Relaxed structures: In3Ga2As5

One point defect at a time was put into In3Ga2As5: Ga vacancy (site 2 of 2); Ga-on-In antisite (site 3 of 3). The perfect cell has 30 atoms. Its lattice was held, and the atoms relaxed.

A neutral Ga vacancy (site 2 of 2) in In3Ga2As5 (Cm), 30-atom cell, relaxed in PBE (VASP):
29
Lattice="7.0376 -6.374 0.0047 7.0376 6.374 0.0047 -5.1122 0 9.0838" pbc="T T T"
As 6.99 -2.115 0.015
As 14.027 -0.01 0.019
In 9.542 2.125 0.422
In 9.621 -2.233 0.532
In 2.584 0.108 0.527
As 3.157 -2.131 1.911
As 10.195 0.006 1.915
As 2.979 2.125 2.27
In 5.8 -2.226 2.434
In -1.238 0.101 2.429
In 5.658 2.125 2.364
As 6.511 -0.003 3.78
As 6.511 4.252 3.78
As 6.795 -4.249 3.881
Ga 1.982 -2.116 4.13
Ga 9.02 -0.008 4.135
As 2.623 0.063 5.196
As 2.623 4.186 5.196
As 2.66 -4.249 5.339
Ga 5.16 -4.249 5.794
Ga 5.06 -0.02 5.848
Ga 5.06 4.27 5.848
As -1.384 0.024 7.149
As 5.646 2.125 7.108
As 5.653 -2.148 7.153
In 1.29 -0.011 7.527
In 1.29 4.26 7.527
In 1.256 -4.249 7.641
As 1.795 2.125 9.054

A neutral Ga-on-In antisite (site 3 of 3) in In3Ga2As5 (Cm), 30-atom cell, relaxed in PBE (VASP):
30
Lattice="7.0376 -6.374 0.0047 7.0376 6.374 0.0047 -5.1122 0 9.0838" pbc="T T T"
As 6.971 -2.129 0.01
As 0.075 0 0.007
As 6.971 2.129 0.01
In 9.585 -2.147 0.455
Ga 2.538 0 0.453
In 9.585 2.147 0.455
As 3.12 -2.02 1.852
As 10.217 0 1.915
As 3.12 2.02 1.852
In 5.751 -2.114 2.378
In -1.221 0 2.352
In 5.751 2.114 2.378
As 6.491 -4.25 3.818
As 6.519 0 3.809
As 6.491 4.25 3.818
Ga 1.958 -2.101 4.078
Ga 9.028 0 4.112
Ga 1.958 2.101 4.078
As 2.657 -4.23 5.308
As 2.625 0 5.346
As 2.657 4.23 5.308
Ga 5.103 -4.257 5.914
Ga 5.097 0 5.879
Ga 5.103 4.257 5.914
As 5.683 -2.114 7.153
As 5.683 2.114 7.153
As -1.439 0 7.259
In 1.288 -4.262 7.621
In 1.218 0 7.645
In 1.288 4.262 7.621
